Relaxed structures: Ba3Mg2In7

One point defect at a time was put into Ba3Mg2In7: Mg vacancy; In vacancy (6-fold site); In vacancy (7-fold site). The perfect cell has 36 atoms. Its lattice was held, and the atoms relaxed.

Ba3Mg2In7 (C2/m), relaxed in r2SCAN:
{"group": "C2/m", "cell": {"a": 11.18, "b": 6.455, "c": 10.499, "beta": 110.79}, "sites": [["Ba", "2a", 0, 0, 0], ["Ba", "4i", 0.1411, 0, 0.4234], ["In", "2d", 0, 0.5, 0.5], ["In", "4i", 0.0845, 0.5, 0.2422], ["In", "8j", 0.1714, 0.2437, 0.7571], ["Mg", "4i", 0.1654, 0.5, 0.9935]]}

Ba3Mg2In7 (C2/m), relaxed in PBEsol:
{"group": "C2/m", "cell": {"a": 11.015, "b": 6.36, "c": 10.403, "beta": 110.67}, "sites": [["Ba", "2a", 0, 0, 0], ["Ba", "4i", 0.1413, 0, 0.4239], ["In", "2d", 0, 0.5, 0.5], ["In", "4i", 0.0849, 0.5, 0.2439], ["In", "8j", 0.1707, 0.2441, 0.7553], ["Mg", "4i", 0.1659, 0.5, 0.9943]]}

A neutral Mg vacancy in Ba3Mg2In7 (C2/m), 36-atom cell, relaxed in r2SCAN:
35
Lattice="3.2275 1.8634 9.8152 -9.6824 -5.5901 0 9.6824 -5.5901 0" pbc="T T T"
Ba 3.108 -5.659 0
Mg 6.462 -7.442 0.066
Mg 3.241 -1.863 0.066
In 1.589 -8.364 2.246
In 0.006 -5.622 2.246
In -1.569 -8.359 2.255
In 4.787 -8.402 2.389
In -6.463 -5.547 2.403
In 6.471 -5.532 2.396
In -1.58 -2.823 2.403
In 1.572 -2.833 2.389
In 4.9 -2.81 2.396
Ba -3.209 -5.601 4.14
Ba 9.682 -5.569 4.14
Ba 3.208 -5.602 4.169
In 0.016 -7.444 4.943
In 6.434 -7.439 4.952
In 3.229 -1.889 4.952
Ba 3.233 -9.298 5.669
Ba 0.019 -3.732 5.669
Ba 6.427 -3.743 5.67
In -1.673 -6.515 7.412
In -3.221 -3.789 7.421
In 9.659 -3.781 7.412
In -1.559 -0.915 7.424
In 1.563 -0.896 7.421
In 4.883 -0.893 7.424
In 1.672 -6.488 7.539
In 4.776 -6.489 7.538
In 3.223 -3.799 7.538
Mg -3.133 -1.929 9.743
Mg 9.593 -1.915 9.743
Mg 3.218 -1.749 9.743
Ba 3.231 -9.183 9.806
Ba 0.118 -3.791 9.806

A neutral Mg vacancy in Ba3Mg2In7 (C2/m), 36-atom cell, relaxed in PBEsol:
35
Lattice="3.1798 1.8359 9.7333 -9.5394 -5.5076 0 9.5394 -5.5076 0" pbc="T T T"
Mg 6.368 -7.331 0.059
Mg 3.195 -1.835 0.059
In -1.55 -8.238 2.236
In 1.568 -8.24 2.227
In 0.008 -5.537 2.227
In 4.72 -8.276 2.39
In -6.37 -5.467 2.405
In 6.376 -5.453 2.396
In -1.56 -2.783 2.405
In 1.553 -2.79 2.39
In 4.826 -2.767 2.396
Ba -3.161 -5.52 4.111
Ba 3.159 -5.519 4.138
Ba 9.538 -5.485 4.111
In 0.019 -7.333 4.876
In 6.336 -7.328 4.91
In 3.181 -1.864 4.91
Ba 3.185 -9.159 5.618
Ba 0.02 -3.677 5.618
Ba 6.333 -3.687 5.619
In -1.639 -6.417 7.329
In -3.179 -3.728 7.343
In 9.522 -3.718 7.329
In -1.544 -0.898 7.347
In 1.542 -0.889 7.343
In 4.81 -0.888 7.347
In 1.645 -6.393 7.469
In 4.704 -6.393 7.477
In 3.175 -3.745 7.477
Ba 3.183 -9.047 9.718
Ba 0.116 -3.735 9.718
Ba 6.243 -3.739 9.732
Mg -3.077 -1.908 9.673
Mg 9.44 -1.893 9.67
Mg 3.169 -1.711 9.673

A neutral In vacancy (6-fold site) in Ba3Mg2In7 (C2/m), 36-atom cell, relaxed in r2SCAN:
{"group": "C2/m", "cell": {"a": 11.18, "b": 19.365, "c": 10.499, "beta": 110.79}, "sites": [["Ba", "2b", 0, 0.5, 0], ["Ba", "4g", 0, 0.1668, 0], ["Ba", "4i", 0.1402, 0.5, 0.4216], ["Ba", "8j", 0.1406, 0.1661, 0.4248], ["In", "4h", 0, 0.3325, 0.5], ["In", "4i", 0.0797, 0, 0.2482], ["In", "8j", 0.0847, 0.3334, 0.2414], ["In", "8j", 0.1688, 0.0816, 0.7567], ["In", "8j", 0.1713, 0.2473, 0.7583], ["In", "8j", 0.1741, 0.4187, 0.7553], ["Mg", "4i", 0.1617, 0, 0.9994], ["Mg", "8j", 0.1669, 0.3353, 0.9937]]}

A neutral In vacancy (6-fold site) in Ba3Mg2In7 (C2/m), 36-atom cell, relaxed in PBEsol:
{"group": "C2/m", "cell": {"a": 11.015, "b": 19.079, "c": 10.403, "beta": 110.67}, "sites": [["Ba", "2b", 0, 0.5, 0], ["Ba", "4g", 0, 0.1674, 0], ["Ba", "4i", 0.139, 0.5, 0.422], ["Ba", "8j", 0.1412, 0.1665, 0.4248], ["In", "4h", 0, 0.3325, 0.5], ["In", "4i", 0.0808, 0, 0.2521], ["In", "8j", 0.0846, 0.3337, 0.2429], ["In", "8j", 0.1675, 0.0815, 0.7524], ["In", "8j", 0.1705, 0.2474, 0.7568], ["In", "8j", 0.174, 0.4185, 0.7545], ["Mg", "4i", 0.1608, 0, 0.9987], ["Mg", "8j", 0.1678, 0.3355, 0.995]]}

A neutral In vacancy (7-fold site) in Ba3Mg2In7 (C2/m), 36-atom cell, relaxed in r2SCAN:
35
Lattice="3.2275 1.8634 9.8152 -9.6824 -5.5901 0 9.6824 -5.5901 0" pbc="T T T"
Ba 9.647 -5.577 0.019
Mg -0.003 -7.458 0.065
Mg 6.458 -7.431 0.07
Ba 3.197 -5.632 0.054
Ba -3.202 -5.534 0.058
In 4.885 -2.812 2.324
In -1.66 -8.422 2.353
In 1.651 -8.403 2.415
In -6.454 -5.566 2.364
In 0.008 -5.536 2.388
In 6.459 -5.525 2.371
In -4.877 -2.819 2.376
In -1.569 -2.825 2.398
In 1.592 -2.801 2.368
Ba -3.237 -5.593 4.173
Ba 3.238 -5.578 4.17
Ba 0.005 -0.008 4.17
In 0.018 -7.47 4.906
In 6.457 -7.423 4.911
In 3.202 -1.88 4.909
Ba -6.409 -3.761 5.643
Ba -0.021 -3.754 5.697
Ba 6.465 -3.696 5.67
In 4.779 -6.552 7.433
In 1.653 -6.531 7.423
In 8.094 -6.484 7.449
In 3.21 -3.788 7.437
In 9.705 -3.763 7.418
In 4.895 -0.907 7.445
In -3.235 -3.778 7.451
In 1.604 -0.864 7.464
Mg -0.101 -7.399 9.648
Mg -3.158 -5.615 9.788
Mg -3.262 -1.891 9.764
Mg 3.249 -1.851 9.75

A neutral In vacancy (7-fold site) in Ba3Mg2In7 (C2/m), 36-atom cell, relaxed in PBEsol:
35
Lattice="3.1798 1.8359 9.7333 -9.5394 -5.5076 0 9.5394 -5.5076 0" pbc="T T T"
Ba 9.502 -5.493 0.016
Mg -0.005 -7.35 0.058
Mg 6.363 -7.318 0.058
Ba 3.146 -5.559 0.063
Ba -3.147 -5.443 0.066
In -1.633 -8.297 2.349
In 4.81 -2.768 2.337
In 1.624 -8.28 2.415
In 4.732 -8.281 2.368
In -6.361 -5.484 2.356
In 0.01 -5.459 2.389
In 6.364 -5.445 2.361
In -1.547 -2.777 2.392
In 1.572 -2.758 2.364
Ba -3.192 -5.505 4.132
Ba 3.189 -5.497 4.139
Ba 0.007 -0.006 4.14
In -0.005 -7.347 4.882
In 6.36 -7.321 4.867
In 3.16 -1.849 4.874
Ba -6.317 -3.706 5.595
Ba -0.014 -3.693 5.64
Ba 6.369 -3.651 5.615
In 1.615 -6.431 7.343
In 9.552 -3.7 7.338
In 4.71 -6.458 7.354
In 7.976 -6.396 7.369
In -3.172 -3.736 7.364
In 3.167 -3.728 7.364
In 1.584 -0.854 7.383
In 4.846 -0.904 7.362
Mg -0.131 -7.271 9.56
Mg -3.092 -5.542 9.698
Mg -3.215 -1.871 9.682
Mg 3.207 -1.82 9.676
